Relaxed structures: ZrTiH2

One point defect at a time was put into ZrTiH2: H vacancy (next to 4 Ti); Zr vacancy. The perfect cell has 32 atoms. Its lattice was held, and the atoms relaxed.

ZrTiH2 (P-4m2), relaxed in PBE (Quantum ESPRESSO):
{"group": "P-4m2", "cell": {"a": 3.102, "c": 9.597}, "sites": [["H", "1b", 0.5, 0.5, 0], ["H", "1c", 0.5, 0.5, 0.5], ["H", "2f", 0.5, 0.5, 0.2271], ["Ti", "2g", 0, 0.5, 0.8866], ["Zr", "2g", 0, 0.5, 0.3639]]}

A neutral H vacancy (next to 4 Ti) in ZrTiH2 (P-4m2), 32-atom cell, relaxed in PBE (Quantum ESPRESSO):
{"group": "I-4m2", "cell": {"a": 6.204, "c": 19.195}, "sites": [["H", "2b", 0, 0, 0.5], ["H", "2c", 0, 0.5, 0.25], ["H", "2d", 0, 0.5, 0.75], ["H", "4e", 0, 0, 0.113], ["H", "4e", 0, 0, 0.2502], ["H", "4e", 0, 0, 0.3867], ["H", "4f", 0, 0.5, 0.1125], ["H", "4f", 0, 0.5, 0.5002], ["H", "4f", 0, 0.5, 0.6137], ["Ti", "8i", 0, 0.242, 0.0531], ["Ti", "8i", 0, 0.2508, 0.5564], ["Zr", "8i", 0, 0.2496, 0.8182], ["Zr", "8i", 0, 0.2511, 0.3184]]}

A neutral Zr vacancy in ZrTiH2 (P-4m2), 32-atom cell, relaxed in PBE (Quantum ESPRESSO):
{"group": "Imm2", "cell": {"a": 6.204, "b": 6.204, "c": 19.195}, "sites": [["H", "4c", 0.2302, 0, 0.6323], ["H", "4c", 0.2306, 0, 0.5026], ["H", "4c", 0.2482, 0.5, 0.6364], ["H", "4c", 0.2488, 0, 0.2493], ["H", "4c", 0.249, 0.5, 0.8638], ["H", "4c", 0.2492, 0, 0.75], ["H", "4c", 0.2498, 0, 0.8642], ["H", "4c", 0.25, 0.5, 0.501], ["Ti", "2a", 0, 0, 0.3078], ["Ti", "2a", 0, 0, 0.8066], ["Ti", "2b", 0, 0.5, 0.3065], ["Ti", "2b", 0, 0.5, 0.8065], ["Ti", "8e", 0.2454, 0.2555, 0.1919], ["Zr", "2a", 0, 0, 0.0691], ["Zr", "2b", 0, 0.5, 0.0675], ["Zr", "2b", 0, 0.5, 0.5681], ["Zr", "8e", 0.2473, 0.2527, 0.9332]]}
